Relaxed structures: In2Ga2Se3Te

The amount of Ge in In2Ga2Se3Te was varied, by putting it in place of one Ga atom (site 1 of 2) in cells of 32 and 16 atoms. In each cell the atoms and the lattice relaxed.

Ge substituting for Ga (site 1 of 2) in In2Ga2Se3Te (P3m1), 12.5% Ge, spin-polarized, relaxed in PBE+D3(BJ) (VASP):
{"group": "P3m1", "cell": {"a": 7.982, "c": 16.534}, "sites": [["Ga", "1b", "1/3", "2/3", 0.8293], ["Ga", "3d", 0.0004, 0.5002, 0.3391], ["Ga", "3d", 0.3332, 0.1666, 0.8288], ["Ge", "1a", 0, 0, 0.3479], ["In", "1a", 0, 0, 0.1816], ["In", "1b", "1/3", "2/3", 0.6704], ["In", "3d", 0.3337, 0.1668, 0.6697], ["In", "3d", 0.5001, 0.0002, 0.1812], ["Se", "1a", 0, 0, 0.5906], ["Se", "1a", 0, 0, 0.8946], ["Se", "1b", "1/3", "2/3", 0.4056], ["Se", "3d", 0.0008, 0.5004, 0.5907], ["Se", "3d", 0.3468, 0.1734, 0.4079], ["Se", "3d", 0.5002, 0.0004, 0.8948], ["Te", "1b", "1/3", "2/3", 0.0861], ["Te", "3d", 0.3337, 0.1668, 0.0857]]}

Ge substituting for Ga (site 1 of 2) in In2Ga2Se3Te (P3m1), 25% Ge, relaxed in PBE+D3(BJ) (VASP):
16
Lattice="2.0026 -3.4687 0 -4.0053 0 0 0 0 -32.9962" pbc="T T T"
Se 0 -2.312 -31.253
Ga -2.003 -1.156 -30.166
In -2.003 -1.156 -27.535
Se 0 -2.312 -26.238
Se -2.003 -1.156 -23.19
Ga 0 -2.312 -22.11
In 0 -2.312 -19.491
Te -2.003 -1.156 -17.922
Se 0 -2.312 -14.763
Ga -2.003 -1.156 -13.682
In -2.003 -1.156 -11.049
Se 0 -2.312 -9.741
Se -2.003 -1.156 -6.75
Ge 0 -2.312 -5.695
In 0 -2.312 -2.982
Te -2.003 -1.156 -1.402
